Relaxed structures: Mn5Al8

In Mn5Al8, one Mn atom in 10 (next to 6 Al and 6 Mn) was replaced by Fe, Co or Re. All runs used one cell of 26 atoms, in which the atoms and the lattice relaxed.

Mn5Al8 (R3m), spin-polarized, relaxed in HSE06 (doubtful):
{"group": "R3m", "cell": {"a": 13.213, "c": 8.243}, "sites": [["Al", "3a", 0, 0, 0.4723], ["Al", "9b", 0.0764, 0.1527, 0.732], ["Al", "9b", 0.0966, 0.5483, 0.06], ["Al", "9b", 0.2172, 0.4344, 0.2179], ["Al", "18c", 0.0299, 0.3355, 0.809], ["Mn", "3a", 0, 0, 0.978], ["Mn", "9b", 0.0945, 0.5473, 0.6944], ["Mn", "9b", 0.1539, 0.077, 0.2302], ["Mn", "9b", 0.2137, 0.4275, 0.5856]]}

Fe substituting for Mn (next to 6 Al and 6 Mn) in Mn5Al8 (R3m), 1 in 10, spin-polarized, relaxed in PBEsol:
26
Lattice="0.0071 -0.0041 -7.62 -6.2225 -3.6008 -2.5362 0.0071 7.1893 -2.5362" pbc="T T T"
Mn -6.204 -1.176 -9.779
Mn -2.083 5.96 -9.779
Al -3.983 2.3 -9.726
Al -3.887 -0.588 -8.998
Al -1.434 3.66 -8.998
Mn -4.93 -2.847 -8.502
Mn 0.001 5.693 -8.502
Mn -2.13 1.23 -8.379
Al -4.847 2.798 -7.031
Al -3.746 0.501 -6.46
Al -2.307 2.993 -6.46
Al -4.008 -2.322 -6.123
Al 0.007 4.632 -6.123
Fe -1.324 0.765 -5.901
Al -2.231 -1.29 -4.654
Mn -4.103 2.369 -4.697
Al 0.002 2.577 -4.654
Al -6.215 -2.031 -4.498
Al -1.349 6.398 -4.498
Al 0.003 -0.002 -4.103
Al -4.776 0.073 -3.923
Al -2.452 4.1 -3.923
Al -2.21 1.276 -3.56
Mn -4.072 -2.357 -3.308
Mn 0.005 4.705 -3.308
Mn -0.003 0.002 -0.002

Fe substituting for Mn (next to 6 Al and 6 Mn) in Mn5Al8 (R3m), 1 in 10, spin-polarized, relaxed in HSE06 (doubtful):
26
Lattice="0.1076 -0.0621 -8.0104 -6.6205 -3.7189 -2.6123 -0.0896 7.593 -2.6123" pbc="T T T"
Al -4.141 2.391 -10.227
Al -6.63 3.828 -9.39
Al -4.303 -0.309 -9.262
Al -1.884 3.881 -9.262
Mn -5.045 -2.923 -8.822
Mn 0.009 5.83 -8.822
Mn -2.268 1.31 -8.629
Mn -2.278 -1.365 -7.748
Mn 0.043 2.655 -7.748
Al -4.923 2.842 -7.502
Al -3.798 0.475 -6.522
Al -2.31 3.051 -6.522
Fe -1.172 0.677 -6.267
Al -4.347 -2.325 -6.203
Al -0.16 4.926 -6.203
Mn -6.615 1.066 -5.946
Mn -4.231 5.196 -5.946
Mn -6.701 3.869 -5.597
Mn -4.431 2.558 -4.972
Al -2.246 -1.315 -4.94
Al 0.016 2.603 -4.94
Al -4.855 0.165 -3.981
Al -2.311 1.334 -3.979
Al -2.57 4.122 -3.981
Al -1.802 -0.858 -2.252
Al -0.158 1.99 -2.252

Co substituting for Mn (next to 6 Al and 6 Mn) in Mn5Al8 (R3m), 1 in 10, spin-polarized, relaxed in PBEsol:
26
Lattice="0.0151 -0.0087 -7.6228 -6.2179 -3.6008 -2.5327 0.0094 7.1853 -2.5327" pbc="T T T"
Mn -6.184 -1.187 -9.783
Mn -2.064 5.949 -9.783
Al -3.979 2.297 -9.718
Al -3.874 -0.594 -8.995
Al -1.423 3.652 -8.995
Al -6.202 1.025 -8.663
Al -3.989 4.858 -8.663
Mn -4.928 -2.853 -8.509
Mn 0.007 5.694 -8.509
Mn -2.12 1.224 -8.371
Al -6.203 -1.024 -7.186
Al -2.215 5.884 -7.186
Al -4.834 2.791 -7.033
Al -3.734 0.496 -6.459
Al -2.296 2.986 -6.459
Co -1.339 0.773 -5.874
Mn -4.099 2.367 -4.694
Al -6.209 -2.031 -4.501
Al -1.345 6.393 -4.501
Al 0.005 -0.003 -4.103
Al -4.772 0.072 -3.921
Al -2.449 4.097 -3.921
Al -2.208 1.275 -3.533
Mn -4.067 -2.359 -3.305
Mn 0.01 4.702 -3.305
Mn -0.001 0 -0.012

Co substituting for Mn (next to 6 Al and 6 Mn) in Mn5Al8 (R3m), 1 in 10, spin-polarized, relaxed in HSE06 (doubtful):
26
Lattice="0.102 -0.0589 -7.9915 -6.613 -3.7225 -2.6089 -0.0827 7.5883 -2.6089" pbc="T T T"
Mn -6.552 -1.07 -10.351
Mn -2.35 6.209 -10.351
Al -4.133 2.386 -10.217
Al -6.623 3.824 -9.371
Al -4.31 -0.32 -9.198
Al -1.878 3.893 -9.198
Mn -5.084 -2.944 -8.825
Mn 0.007 5.874 -8.825
Mn -2.268 1.309 -8.573
Al -4.872 2.813 -7.498
Al -3.743 0.476 -6.471
Al -2.284 3.003 -6.471
Al -4.353 -2.315 -6.215
Co -1.161 0.671 -6.208
Al -0.172 4.928 -6.215
Mn -6.635 1.068 -5.94
Mn -4.243 5.212 -5.94
Mn -6.672 3.852 -5.623
Mn -4.433 2.559 -4.953
Al -2.237 -1.315 -4.943
Al 0.021 2.595 -4.943
Al -4.849 0.182 -3.965
Al -2.299 1.327 -4.021
Al -2.582 4.108 -3.965
Al -1.826 -0.854 -2.262
Al -0.174 2.008 -2.262

Re substituting for Mn (next to 6 Al and 6 Mn) in Mn5Al8 (R3m), 1 in 10, spin-polarized, relaxed in PBEsol (doubtful):
26
Lattice="-0.0228 0.0132 -7.6657 -6.271 -3.6248 -2.5677 0.0037 7.2432 -2.5677" pbc="T T T"
Mn -6.278 2.104 -11.116
Mn -4.961 4.385 -11.116
Al -4.055 2.341 -9.815
Al -6.253 3.61 -9.226
Al -3.939 -0.6 -9.115
Al -1.45 3.712 -9.115
Al -6.261 1.05 -8.714
Al -4.04 4.897 -8.714
Mn -2.201 1.271 -8.49
Mn -2.176 -1.226 -7.292
Mn -0.026 2.497 -7.292
Al -6.267 -1.003 -7.222
Al -2.264 5.929 -7.222
Al -4.904 2.832 -7.094
Al -3.9 0.488 -6.57
Al -2.372 3.133 -6.57
Re -1.39 0.802 -5.978
Mn -6.259 1.124 -5.911
Mn -4.103 4.859 -5.911
Mn -6.234 3.599 -5.151
Mn -4.125 2.382 -4.756
Al -6.257 -2.056 -4.502
Al -1.348 6.446 -4.502
Al -4.82 0.067 -3.974
Al -2.468 4.141 -3.974
Al -2.221 1.283 -3.516

Re substituting for Mn (next to 6 Al and 6 Mn) in Mn5Al8 (R3m), 1 in 10, spin-polarized, relaxed in HSE06:
26
Lattice="0.011 -0.0064 -8.1686 -6.5901 -3.7826 -2.7171 -0.0192 7.5985 -2.7171" pbc="T T T"
Mn -6.583 -1.08 -10.633
Mn -2.357 6.241 -10.633
Al -4.219 2.436 -10.464
Al -4.226 -0.363 -9.665
Al -1.799 3.841 -9.665
Mn -5.039 -2.903 -9.031
Mn -0.006 5.815 -9.031
Mn -2.346 1.354 -8.862
Al -5.12 2.956 -7.624
Al -4.028 0.395 -6.893
Al -2.356 3.291 -6.893
Al -4.312 -2.481 -6.409
Al -0.007 4.974 -6.409
Re -1.518 0.877 -6.246
Mn -6.577 1.062 -6.17
Mn -4.208 5.164 -6.17
Mn -4.251 2.454 -5.171
Al -2.355 -1.261 -5.017
Al -0.085 2.671 -5.017
Al -0.012 0.007 -4.366
Al -4.856 0.052 -4.208
Al -2.473 4.18 -4.208
Al -2.285 1.319 -3.768
Al -1.511 -0.855 -2.198
Al -0.015 1.736 -2.198
Mn -0.013 0.008 -0.126
